Relaxed structures: Cs2MnCl4

One point defect at a time was put into Cs2MnCl4: Mn interstitial; O interstitial. The perfect cell has 28 atoms. Its lattice was held, and the atoms relaxed.

A neutral Mn interstitial in Cs2MnCl4 (C2/m), 28-atom cell, spin-polarized, relaxed in PBEsol (VASP):
{"group": "P-1", "cell": {"a": 9.063, "b": 10.096, "c": 10.096, "alpha": 90.0, "beta": 73.82, "gamma": 73.82}, "sites": [["Cl", "2i", 0.0022, 0.7479, 0.4978], ["Cl", "2i", 0.0034, 0.001, 0.2565], ["Cl", "2i", 0.005, 0.4957, 0.7472], ["Cl", "2i", 0.016, 0.7385, 0.9917], ["Cl", "2i", 0.2975, 0.9265, 0.4265], ["Cl", "2i", 0.2987, 0.4203, 0.9242], ["Cl", "2i", 0.2996, 0.4293, 0.4195], ["Cl", "2i", 0.349, 0.9062, 0.9142], ["Cs", "2i", 0.2666, 0.187, 0.1837], ["Cs", "2i", 0.2889, 0.678, 0.1765], ["Cs", "2i", 0.2894, 0.6753, 0.6737], ["Cs", "2i", 0.3018, 0.1914, 0.6553], ["Mn", "1b", 0, 0, 0.5], ["Mn", "1c", 0, 0.5, 0], ["Mn", "1g", 0, 0.5, 0.5], ["Mn", "2i", 0.1033, 0.0382, 0.9154]]}

A neutral O interstitial in Cs2MnCl4 (C2/m), 28-atom cell, spin-polarized, relaxed in PBEsol (VASP):
29
Lattice="2.5244 -2.5244 -8.3307 -0.0001 10.096 0.0005 10.096 -0.0001 -0.0005" pbc="T T T"
Cl 5.076 -2.502 -8.298
Mn 2.534 2.468 -8.324
Cl 5.054 2.526 -8.303
Mn 7.566 2.557 -8.327
Cl 7.571 5.058 -8.325
Cl 2.535 4.957 -8.172
Mn 2.536 7.488 -8.226
Cs 10.113 -0.042 -6.228
Cs 5.05 -0.016 -5.944
Cl 2.504 2.396 -5.859
Cl 7.595 2.52 -5.856
Cs 10.076 5.034 -5.93
Cs 5.082 5.056 -5.926
Cl 7.604 7.587 -5.858
Cl 2.504 7.571 -5.807
Cl 10.05 0.543 -3.041
Cl 5.03 0.017 -2.48
Cl 5.03 5.127 -2.475
Cl 10.107 5.055 -2.462
Cs 2.623 2.626 -2.4
Cs 7.438 2.644 -2.404
Cs 7.657 7.63 -2.373
Cs 2.456 7.63 -2.327
O 10.117 9.473 -1.837
Cl 7.55 -0.011 -0.057
Cl 10.123 2.451 -0.128
Mn 5.045 0.001 -0.006
Cl 5.015 2.551 -0.023
Cl 7.567 5.08 -0.034
